Computed properties of SrNi2Ga3 (P6/mmm)

This crystal was built from SrNi2Zn3 (P6/mmm) by replacing Zn by Ga.

Method
Structure relaxed by r2SCAN in our DFT code. Relaxed separately: PBEsol (our DFT code).

Computing times, on virtual CPUs of a shared AMD EPYC server
Method | k-points | One run
r2SCAN (our DFT code) | 8×8×10 | 40 s on 1 CPU
PBEsol (our DFT code) | 8×8×10 | 28 s on 1 CPU
MS0 (VASP) | 8×8×10 | not given
LAK (VASP) | 8×8×10 | not given
HSE06 (our DFT code) | 7×7×8 | 45 s on 6 CPUs
HISS (our DFT code) | 7×7×8 | 40 s on 6 CPUs
One run is the wall time to compute the 6-atom cell from scratch, at fixed geometry with those k-points, plus any analysis of its bands, orbitals and charges, which differs between methods.

The properties listed below are for a state with no moment on Ni. The plasma energy is the unscreened one, from the bands' slopes on the Fermi surface, which was sampled on a fine grid of its own, and not on the k-mesh. It is not the plasmon's energy, which is shifted by transitions between bands. Among metals that have been measured, Drude fits to optical data mostly come within 10% of such values for simple and noble metals. They are up to about 40% lower for transition metals and their compounds, and lower still for strongly correlated ones. The mean over directions is a root mean square. The resistivity is only the part that phonons cause in a perfect, ordered crystal, by the Boltzmann equation with harmonic phonons and no thermal expansion. In tests, half of 74 compounds measured 1.1 to 2 times r2SCAN's value, or 1.2 to 2.1 times PBEsol's, in part from their defects. A quarter measured more, carbides often several times as much, and a few about a third less than was computed. The mean over directions is the inverse of the mean conductivity, and is near a polycrystal's value.

Structure
The crystal is hexagonal (P6/mmm). Its primitive cell in extended XYZ format, in Å:
6
Lattice="5.4834 0 0 -2.7417 4.7488 0 0 0 3.8584" pbc="T T T"
Ni 0 3.166 0
Ni 2.742 1.583 0
Ga 2.742 0 1.929
Ga 1.371 2.374 1.929
Ga -1.371 2.374 1.929
Sr 0 0 0

Properties
Property | Method and value
Formation energy (eV/atom) | r2SCAN gives −0.396, PBEsol gives −0.415
Volume per atom (Å³) | r2SCAN gives 16.75, PBEsol gives 16.44
Resistivity from phonons at 300 K (mean over directions), in μΩ cm | r2SCAN gives 33.5, PBEsol gives 31.2
Drude plasma energy (mean over directions), in eV | r2SCAN gives 5.22, PBEsol gives 5.32

It has no band gap in r2SCAN, and the states at the Fermi level are mainly Ga p and Ni d. It has none in HSE06 or HISS either. Local-orbital BLYP in the program SIESTA disagrees on the volume per atom, giving 18.22 Å³.

Stability
At 0 K, r2SCAN finds no imaginary vibration in a supercell of 96 atoms.